Relaxed structures: Gd3SbO3

Hydrostatic pressure was applied to Gd3SbO3. The atoms and the lattice relaxed at each pressure.

Gd3SbO3 (C2/m), spin-polarized, not the ground state, relaxed in PBEsol:
{"group": "C2/m", "cell": {"a": 13.186, "b": 3.865, "c": 11.768, "beta": 118.66}, "sites": [["Gd", "4i", 0.1195, 0, 0.4412], ["Gd", "4i", 0.1291, 0, 0.8992], ["Gd", "4i", 0.155, 0.5, 0.2062], ["O", "4i", 0.0633, 0, 0.1988], ["O", "4i", 0.1622, 0.5, 0.0129], ["O", "4i", 0.1901, 0.5, 0.4095], ["Sb", "4i", 0.1198, 0.5, 0.679]]}

Gd3SbO3 (C2/m), spin-polarized, not the ground state, relaxed in r2SCAN:
{"group": "C2/m", "cell": {"a": 13.267, "b": 3.913, "c": 11.857, "beta": 118.61}, "sites": [["Gd", "4i", 0.1196, 0, 0.4421], ["Gd", "4i", 0.1286, 0, 0.8994], ["Gd", "4i", 0.1558, 0.5, 0.2068], ["O", "4i", 0.0633, 0, 0.1972], ["O", "4i", 0.1619, 0.5, 0.0131], ["O", "4i", 0.1895, 0.5, 0.4097], ["Sb", "4i", 0.1204, 0.5, 0.6812]]}

Gd3SbO3 (C2/m), at 5 GPa, spin-polarized, not the ground state, relaxed in PBEsol:
{"group": "C2/m", "cell": {"a": 12.925, "b": 3.842, "c": 11.532, "beta": 118.84}, "sites": [["Gd", "4i", 0.1175, 0, 0.442], ["Gd", "4i", 0.1301, 0, 0.8974], ["Gd", "4i", 0.1521, 0.5, 0.2043], ["O", "4i", 0.063, 0, 0.2005], ["O", "4i", 0.158, 0.5, 0.0095], ["O", "4i", 0.1888, 0.5, 0.4101], ["Sb", "4i", 0.1213, 0.5, 0.6786]]}

Gd3SbO3 (C2/m), at 5 GPa, spin-polarized, not the ground state, relaxed in r2SCAN:
{"group": "C2/m", "cell": {"a": 13.034, "b": 3.88, "c": 11.64, "beta": 118.76}, "sites": [["Gd", "4i", 0.1178, 0, 0.4428], ["Gd", "4i", 0.1295, 0, 0.8979], ["Gd", "4i", 0.153, 0.5, 0.2051], ["O", "4i", 0.0628, 0, 0.1986], ["O", "4i", 0.1585, 0.5, 0.0103], ["O", "4i", 0.1885, 0.5, 0.4101], ["Sb", "4i", 0.1216, 0.5, 0.6805]]}

Gd3SbO3 (C2/m), at 10 GPa, spin-polarized, not the ground state, relaxed in PBEsol:
{"group": "C2/m", "cell": {"a": 12.686, "b": 3.838, "c": 11.334, "beta": 119.43}, "sites": [["Gd", "4i", 0.1162, 0, 0.443], ["Gd", "4i", 0.133, 0, 0.8956], ["Gd", "4i", 0.1445, 0.5, 0.1999], ["O", "4i", 0.0614, 0, 0.2033], ["O", "4i", 0.1495, 0.5, 0.0032], ["O", "4i", 0.1867, 0.5, 0.41], ["Sb", "4i", 0.1251, 0.5, 0.6793]]}

Gd3SbO3 (C2/m), at 10 GPa, spin-polarized, not the ground state, relaxed in r2SCAN:
{"group": "C2/m", "cell": {"a": 12.822, "b": 3.865, "c": 11.454, "beta": 119.23}, "sites": [["Gd", "4i", 0.1165, 0, 0.4435], ["Gd", "4i", 0.1318, 0, 0.8963], ["Gd", "4i", 0.1473, 0.5, 0.2018], ["O", "4i", 0.0615, 0, 0.2011], ["O", "4i", 0.152, 0.5, 0.0055], ["O", "4i", 0.1869, 0.5, 0.4102], ["Sb", "4i", 0.1245, 0.5, 0.6807]]}

Gd3SbO3 (C2/m), at 20 GPa, spin-polarized, not the ground state, relaxed in PBEsol:
{"group": "C2/m", "cell": {"a": 12.241, "b": 3.869, "c": 10.977, "beta": 121.68}, "sites": [["Gd", "4i", 0.1138, 0, 0.4479], ["Gd", "4i", 0.1221, 0.5, 0.1884], ["Gd", "4i", 0.1425, 0, 0.9011], ["O", "4i", 0.057, 0, 0.2122], ["O", "4i", 0.1174, 0.5, 0.9826], ["O", "4i", 0.1796, 0.5, 0.4112], ["Sb", "4i", 0.1375, 0.5, 0.6894]]}

Gd3SbO3 (C2/m), at 20 GPa, spin-polarized, not the ground state, relaxed in r2SCAN:
{"group": "C2/m", "cell": {"a": 12.404, "b": 3.9, "c": 11.092, "beta": 121.8}, "sites": [["Gd", "4i", 0.1145, 0, 0.4482], ["Gd", "4i", 0.1224, 0.5, 0.1891], ["Gd", "4i", 0.1418, 0, 0.9015], ["O", "4i", 0.0559, 0, 0.2112], ["O", "4i", 0.1183, 0.5, 0.9841], ["O", "4i", 0.1797, 0.5, 0.4111], ["Sb", "4i", 0.1386, 0.5, 0.6914]]}
